Relaxed structures: NaO3

Films of NaO3 were cut with (010), (100) or (110) faces. Each has the bulk's composition, and bare surfaces. The in-plane lattice was held at the bulk's, and all atoms relaxed.

NaO3 (Imm2), relaxed in r2SCAN:
{"group": "Imm2", "cell": {"a": 3.068, "b": 5.43, "c": 5.917}, "sites": [["Na", "2a", 0, 0, 0.0094], ["O", "2a", 0, 0, 0.4991], ["O", "4d", 0, 0.2041, 0.371]]}

NaO3 (Imm2), relaxed in PBEsol:
{"group": "Imm2", "cell": {"a": 3.097, "b": 5.399, "c": 6.092}, "sites": [["Na", "2a", 0, 0, 0.0152], ["O", "2a", 0, 0, 0.4944], ["O", "4d", 0, 0.2057, 0.3705]]}

The (010) surface of NaO3 (Imm2), 13.5 Å film, relaxed in r2SCAN:
20
Lattice="5.9157 0 0 0 3.0676 0 0 0 26.0169" pbc="T T F"
O 0.872 1.534 6.492
O 0.052 1.534 7.515
Na 2.819 1.534 7.793
O 0.706 1.534 8.706
O 3.754 0 9.173
O 2.96 0 10.285
Na 5.84 0 10.311
O 3.706 0 11.397
O 0.759 1.534 11.9
O 0.001 1.534 13.008
Na 2.894 1.534 13.008
O 0.759 1.534 14.117
O 3.706 0 14.62
O 2.96 0 15.732
Na 5.84 0 15.706
O 3.754 0 16.844
O 0.706 1.534 17.311
Na 2.819 1.534 18.224
O 0.052 1.534 18.502
O 0.872 1.534 19.525

The (010) surface of NaO3 (Imm2), 13.5 Å film, relaxed in PBEsol:
20
Lattice="6.0919 0 0 0 3.0977 0 0 0 26.0169" pbc="T T F"
O 0.947 1.549 6.53
O 0.098 1.549 7.526
Na 2.853 1.549 7.88
O 0.713 1.549 8.742
O 3.869 0 9.188
O 3.074 0 10.305
Na 5.97 0 10.326
O 3.815 0 11.419
O 0.779 1.549 11.897
O 0.023 1.549 13.008
Na 2.936 1.549 13.008
O 0.779 1.549 14.12
O 3.815 0 14.598
O 3.074 0 15.712
Na 5.97 0 15.691
O 3.869 0 16.828
O 0.713 1.549 17.275
Na 2.853 1.549 18.136
O 0.098 1.549 18.491
O 0.947 1.549 19.487

The (100) surface of NaO3 (Imm2), 9.3 Å film, relaxed in r2SCAN:
24
Lattice="5.4308 0 0 0 5.9157 0 0 0 20.7485" pbc="T T F"
O 2.715 0.05 6.396
O 1.609 0.784 6.367
O 3.821 0.784 6.367
Na 2.715 2.579 7.431
Na 0 5.678 7.606
O 1.117 3.819 8.716
O 4.314 3.819 8.716
O 0 3.048 8.774
O 1.608 0.874 9.035
O 3.823 0.874 9.035
O 2.715 0.105 9.051
Na 2.715 2.717 10.288
Na 0 5.675 10.46
O 0 3.063 11.698
O 1.108 3.832 11.714
O 4.323 3.832 11.714
O 2.715 0.09 11.975
O 1.598 0.861 12.032
O 3.832 0.861 12.032
Na 2.715 2.72 13.143
Na 0 5.537 13.317
O 0 3.008 14.352
O 1.106 3.742 14.381
O 4.325 3.742 14.381

The (100) surface of NaO3 (Imm2), 9.3 Å film, relaxed in PBEsol:
24
Lattice="5.3989 0 0 0 6.0919 0 0 0 20.7485" pbc="T T F"
O 2.699 0.076 6.397
O 1.592 0.81 6.369
O 3.807 0.81 6.369
Na 2.699 2.633 7.38
Na 0 5.825 7.588
O 0 3.152 8.725
O 1.119 3.917 8.657
O 4.28 3.917 8.657
O 2.699 0.128 9.032
O 1.589 0.895 9.022
O 3.81 0.895 9.022
Na 2.699 2.82 10.257
Na 0 5.866 10.492
O 0 3.174 11.717
O 1.11 3.941 11.726
O 4.289 3.941 11.726
O 2.699 0.106 12.023
O 1.58 0.871 12.091
O 3.818 0.871 12.091
Na 2.699 2.779 13.16
Na 0 5.679 13.368
O 0 3.122 14.352
O 1.108 3.856 14.379
O 4.291 3.856 14.379

The (110) surface of NaO3 (Imm2), 13.4 Å film, relaxed in r2SCAN:
20
Lattice="4.2976 -0.0669 0 -0.1604 4.2952 0 0 0 24.8574" pbc="T T F"
O 0.067 0.913 6.657
Na 0.812 3.124 6.991
O 3.18 0.973 7.256
O 2.949 2.253 7.629
O 0.983 0.129 8.952
O 4.044 0.207 9.435
Na 1.806 2.321 9.71
O 3.902 1.378 10.084
O 2.214 3.177 11.858
Na 3.211 1.106 12.429
O 0.999 3.305 12.429
O 1.005 0.222 12.999
O 3.467 1.804 14.774
Na -0.003 4.091 15.147
O 2.293 1.92 15.423
O 2.121 3.154 15.906
O 0.064 0.937 17.228
O 3.078 1.073 17.602
Na 0.822 3.114 17.866
O 2.926 2.254 18.2

The (110) surface of NaO3 (Imm2), 13.4 Å film, relaxed in PBEsol:
20
Lattice="4.3548 0.0005 0 -0.0943 4.3537 0 0 0 24.8574" pbc="T T F"
O 0.075 0.947 6.653
Na 0.806 3.169 6.982
O 3.242 1.069 7.244
O 2.993 2.349 7.609
O 0.985 0.165 8.918
O 4.104 0.317 9.405
Na 1.832 2.371 9.701
O 3.967 1.488 10.059
O 2.3 3.266 11.847
Na 3.253 1.155 12.429
O 1.089 3.393 12.429
O 1.03 0.247 13.01
O 3.571 1.876 14.799
Na 0.051 4.114 15.156
O 2.397 1.987 15.452
O 2.219 3.219 15.94
O 0.099 0.919 17.248
O 3.168 1.141 17.614
Na 0.871 3.105 17.876
O 3.021 2.326 18.204
